Relaxed structures: Sb4S3Se3

Biaxial strain was applied to a sheet of Sb4S3Se3 in its plane. Positive strain is tensile. Only the atoms relaxed in the strained cells.

A sheet of Sb4S3Se3, relaxed in r2SCAN (VASP):
10
Lattice="3.8791 0 0 0 9.61 0 0 0 17.9658" pbc="T T F"
Se 1.94 3.476 5.433
Sb 0 2.358 6.818
S 0 7.868 7.731
Sb 1.94 5.954 8.013
Se 0 4.021 8.872
Se 1.94 0.798 9.218
Sb 0 8.5 10.105
S 1.94 6.576 10.385
Sb 1.94 2.475 11.256
S 0 1.427 12.484

A sheet of Sb4S3Se3, relaxed in PBEsol (VASP):
10
Lattice="3.8797 0 0 0 9.374 0 0 0 17.9658" pbc="T T F"
Se 1.94 3.518 5.63
Sb 0 2.286 6.951
S 0 7.625 7.664
Sb 1.94 5.768 8.067
Se 1.94 0.799 9.03
Se 0 3.904 9.057
Sb 0 8.335 10.048
S 1.94 6.468 10.449
Sb 1.94 2.418 11.13
S 0 1.263 12.288

A sheet of Sb4S3Se3, +1% biaxial strain in its plane, relaxed in r2SCAN (VASP):
10
Lattice="3.9183 0 0 0 9.7005 0 0 0 17.9658" pbc="T T F"
Se 1.959 3.53 5.476
Sb 0 2.42 6.854
S 0 7.907 7.717
Sb 1.959 6.009 8.042
Se 0 4.081 8.908
Se 1.959 0.782 9.181
Sb 0 8.583 10.077
S 1.959 6.674 10.401
Sb 1.959 2.458 11.22
S 0 1.418 12.437

A sheet of Sb4S3Se3, +1% biaxial strain in its plane, relaxed in PBEsol (VASP):
10
Lattice="3.9185 0 0 0 9.4677 0 0 0 17.9658" pbc="T T F"
Se 1.959 3.599 5.678
Sb 0 2.368 6.987
S 0 7.652 7.644
Sb 1.959 5.823 8.105
Se 1.959 0.783 8.977
Se 0 3.964 9.108
Sb 0 8.423 10.013
S 1.959 6.583 10.471
Sb 1.959 2.383 11.093
S 0 1.231 12.238

A sheet of Sb4S3Se3, +2% biaxial strain in its plane, relaxed in r2SCAN (VASP):
10
Lattice="3.9571 0 0 0 9.7965 0 0 0 17.9658" pbc="T T F"
Se 1.979 3.591 5.516
Sb 0 2.489 6.887
S 0 7.949 7.704
Sb 1.979 6.069 8.07
Se 0 4.147 8.944
Se 1.979 0.762 9.144
Sb 0 8.668 10.052
S 1.979 6.775 10.416
Sb 1.979 2.437 11.185
S 0 1.407 12.394

A sheet of Sb4S3Se3, +2% biaxial strain in its plane, relaxed in PBEsol (VASP):
10
Lattice="3.9573 0 0 0 9.5614 0 0 0 17.9658" pbc="T T F"
Se 1.979 3.688 5.731
Sb 0 2.455 7.026
S 0 7.67 7.622
Sb 1.979 5.877 8.148
Se 1.979 0.768 8.918
Se 0 4.023 9.167
Sb 0 8.512 9.972
S 1.979 6.706 10.496
Sb 1.979 2.343 11.052
S 0 1.191 12.182

A sheet of Sb4S3Se3, +4% biaxial strain in its plane, relaxed in r2SCAN (VASP):
10
Lattice="4.0346 0 0 0 9.9886 0 0 0 17.9658" pbc="T T F"
Se 2.017 3.716 5.601
Sb 0 2.632 6.957
S 0 8.03 7.679
Sb 2.017 6.189 8.13
Se 0 4.28 9.02
Se 2.017 0.724 9.068
Sb 0 8.841 9.995
S 2.017 6.986 10.443
Sb 2.017 2.388 11.116
S 0 1.378 12.304

A sheet of Sb4S3Se3, +4% biaxial strain in its plane, relaxed in PBEsol (VASP):
10
Lattice="4.0348 0 0 0 9.7489 0 0 0 17.9658" pbc="T T F"
Se 2.017 3.884 5.85
Sb 0 2.634 7.11
S 0 7.675 7.573
Sb 2.017 5.981 8.253
Se 2.017 0.751 8.781
Se 0 4.123 9.3
Sb 0 8.698 9.875
S 2.017 6.985 10.55
Sb 2.017 2.255 10.963
S 0 1.094 12.058
